Relaxed structures: Mo2P3

In Mo2P3, every Mo atom was replaced by Ta or W. Each began in the structure of Mo2P3, and the atoms and the lattice relaxed within its symmetry.

Mo2P3 (P-6m2), relaxed in optPBE-vdW (VASP):
{"group": "P-6m2", "cell": {"a": 3.332, "c": 8.298}, "sites": [["Mo", "2g", 0, 0, 0.19], ["P", "1c", "1/3", "2/3", 0], ["P", "2h", "1/3", "2/3", 0.3678]]}

Mo2P3 (P-6m2), relaxed in LAK (VASP):
{"group": "P-6m2", "cell": {"a": 3.353, "c": 8.214}, "sites": [["Mo", "2g", 0, 0, 0.1905], ["P", "1c", "1/3", "2/3", 0], ["P", "2h", "1/3", "2/3", 0.368]]}

Mo2P3 (P-6m2), relaxed in HSE12s (our DFT code):
{"group": "P-6m2", "cell": {"a": 3.269, "c": 8.16}, "sites": [["Mo", "2g", 0, 0, 0.1899], ["P", "1c", "1/3", "2/3", 0], ["P", "2h", "1/3", "2/3", 0.3678]]}

Mo2P3 (P-6m2), relaxed in vdW-DF (SIESTA):
{"group": "P-6m2", "cell": {"a": 3.375, "c": 8.344}, "sites": [["Mo", "2g", 0, 0, 0.1898], ["P", "1c", "1/3", "2/3", 0], ["P", "2h", "1/3", "2/3", 0.3666]]}

Ta2P3 (P-6m2), relaxed in optPBE-vdW (VASP):
{"group": "P-6m2", "cell": {"a": 3.416, "c": 8.564}, "sites": [["P", "1c", "1/3", "2/3", 0], ["P", "2h", "1/3", "2/3", 0.3728], ["Ta", "2g", 0, 0, 0.1925]]}

Ta2P3 (P-6m2), relaxed in LAK (VASP):
{"group": "P-6m2", "cell": {"a": 3.459, "c": 8.426}, "sites": [["P", "1c", "1/3", "2/3", 0], ["P", "2h", "1/3", "2/3", 0.3719], ["Ta", "2g", 0, 0, 0.1933]]}

Ta2P3 (P-6m2), relaxed in HSE12s (our DFT code):
{"group": "P-6m2", "cell": {"a": 3.375, "c": 8.461}, "sites": [["P", "1c", "1/3", "2/3", 0], ["P", "2h", "1/3", "2/3", 0.3731], ["Ta", "2g", 0, 0, 0.1929]]}

Ta2P3 (P-6m2), relaxed in HSE06 (our DFT code):
{"group": "P-6m2", "cell": {"a": 3.365, "c": 8.501}, "sites": [["P", "1c", "1/3", "2/3", 0], ["P", "2h", "1/3", "2/3", 0.3735], ["Ta", "2g", 0, 0, 0.1928]]}

Ta2P3 (P-6m2), relaxed in vdW-DF (SIESTA):
{"group": "P-6m2", "cell": {"a": 3.469, "c": 8.552}, "sites": [["P", "1c", "1/3", "2/3", 0], ["P", "2h", "1/3", "2/3", 0.3707], ["Ta", "2g", 0, 0, 0.1923]]}

W2P3 (P-6m2), relaxed in optPBE-vdW (VASP):
{"group": "P-6m2", "cell": {"a": 3.341, "c": 8.318}, "sites": [["P", "1c", "1/3", "2/3", 0], ["P", "2h", "1/3", "2/3", 0.3676], ["W", "2g", 0, 0, 0.1901]]}

W2P3 (P-6m2), relaxed in LAK (VASP):
{"group": "P-6m2", "cell": {"a": 3.348, "c": 8.192}, "sites": [["P", "1c", "1/3", "2/3", 0], ["P", "2h", "1/3", "2/3", 0.3675], ["W", "2g", 0, 0, 0.1903]]}

W2P3 (P-6m2), relaxed in HSE12s (our DFT code):
{"group": "P-6m2", "cell": {"a": 3.287, "c": 8.192}, "sites": [["P", "1c", "1/3", "2/3", 0], ["P", "2h", "1/3", "2/3", 0.368], ["W", "2g", 0, 0, 0.19]]}

W2P3 (P-6m2), relaxed in HSE06 (our DFT code):
{"group": "P-6m2", "cell": {"a": 3.293, "c": 8.208}, "sites": [["P", "1c", "1/3", "2/3", 0], ["P", "2h", "1/3", "2/3", 0.3679], ["W", "2g", 0, 0, 0.1901]]}

W2P3 (P-6m2), relaxed in vdW-DF (SIESTA):
{"group": "P-6m2", "cell": {"a": 3.383, "c": 8.351}, "sites": [["P", "1c", "1/3", "2/3", 0], ["P", "2h", "1/3", "2/3", 0.3662], ["W", "2g", 0, 0, 0.1898]]}

Ta2P3 (P-6m2), held on the lattice of Mo2P3, relaxed in optPBE-vdW (VASP):
{"group": "P-6m2", "cell": {"a": 3.332, "c": 8.298}, "sites": [["P", "1c", "1/3", "2/3", 0], ["P", "2h", "1/3", "2/3", 0.3744], ["Ta", "2g", 0, 0, 0.1923]]}

Ta2P3 (P-6m2), held on the lattice of Mo2P3, relaxed in LAK (VASP):
{"group": "P-6m2", "cell": {"a": 3.353, "c": 8.214}, "sites": [["P", "1c", "1/3", "2/3", 0], ["P", "2h", "1/3", "2/3", 0.374], ["Ta", "2g", 0, 0, 0.1931]]}

Ta2P3 (P-6m2), held on the lattice of Mo2P3, relaxed in HSE12s (our DFT code):
{"group": "P-6m2", "cell": {"a": 3.27, "c": 8.161}, "sites": [["P", "1c", "1/3", "2/3", 0], ["P", "2h", "1/3", "2/3", 0.3748], ["Ta", "2g", 0, 0, 0.1925]]}

Ta2P3 (P-6m2), held on the lattice of Mo2P3, relaxed in HSE06 (our DFT code):
{"group": "P-6m2", "cell": {"a": 3.277, "c": 8.181}, "sites": [["P", "1c", "1/3", "2/3", 0], ["P", "2h", "1/3", "2/3", 0.3747], ["Ta", "2g", 0, 0, 0.1924]]}

Ta2P3 (P-6m2), held on the lattice of Mo2P3, relaxed in vdW-DF (SIESTA):
{"group": "P-6m2", "cell": {"a": 3.375, "c": 8.346}, "sites": [["P", "1c", "1/3", "2/3", 0], ["P", "2h", "1/3", "2/3", 0.3729], ["Ta", "2g", 0, 0, 0.1923]]}
